Hexagonal LaZnCd from first principles

LaZnCd was derived from GdCd2 (P6/mmm) by replacing Gd by La, then replacing 50% of the Cd by Zn in an ordered pattern.

How was it computed?
Our DFT code relaxed the cell in r2SCAN, with our DFT code's soft PAW datasets, plane waves to 500 eV, Gaussian smearing of 0.1 eV. A copy was also relaxed with the hybrid HSE06 (our DFT code) and PBEsol (our DFT code).

Computing times, on virtual CPUs of a shared AMD EPYC server
Method | k-points | One run
r2SCAN (our DFT code) | 9×9×6 | 46 s on 1 CPU
PBEsol (our DFT code) | 9×9×6 | 26 s on 1 CPU
rSCAN (VASP) | 9×9×6 | not given
HSE06 (our DFT code) | 7×7×5 | 47 s on 4 CPUs
HISS (our DFT code) | 7×7×5 | 50 s on 4 CPUs
One run is the wall time to compute the 6-atom cell from scratch, at fixed geometry with those k-points, plus any analysis of its bands, orbitals and charges, which differs between methods.

A machine-learned potential finds that this structure, once disturbed, distorts and gains at least 9 meV per atom. HSE06 tends to make a metal's bands too wide and its moments too large, so a GGA is often nearer to measurement. The density of states is a broadened average over interpolated bands, and can be 20% or more from the value at the Fermi level itself.

Where are the atoms?
The crystal is hexagonal (P63/mmc). Its primitive cell in extended XYZ format, in Å:
6
Lattice="4.8496 0 0 -2.4248 4.1999 0 0 0 7.3419" pbc="T T T"
Zn 0 2.8 1.835
Zn 2.425 1.4 5.506
Cd 0 2.8 5.506
Cd 2.425 1.4 1.835
La 0 0 0
La 0 0 3.671

What does the calculation predict?
Property | r2SCAN | HSE06 | PBEsol
Formation energy (eV/atom) | −0.367 | −0.375 | −0.328
Volume per atom (Å³) | 24.92 | 25.28 | 23.42
Bulk modulus (GPa) | n/a | 47 | 55
Density of states within 0.4 eV of E_F (states/eV per atom) | 0.82 | 0.69 | 0.74
Shear modulus (GPa) | n/a | 24 | 28
Debye temperature from elasticity (K) | n/a | 209 | 225

It has no band gap in r2SCAN. It has none in HSE06 or HISS either.

What is known of its stability?
At 0 K, r2SCAN finds no imaginary vibration at the zone centre, though the machine-learned potential PET-OMat-S finds it unstable, with imaginary vibration in a supercell of 48 atoms (down to 37i cm⁻¹).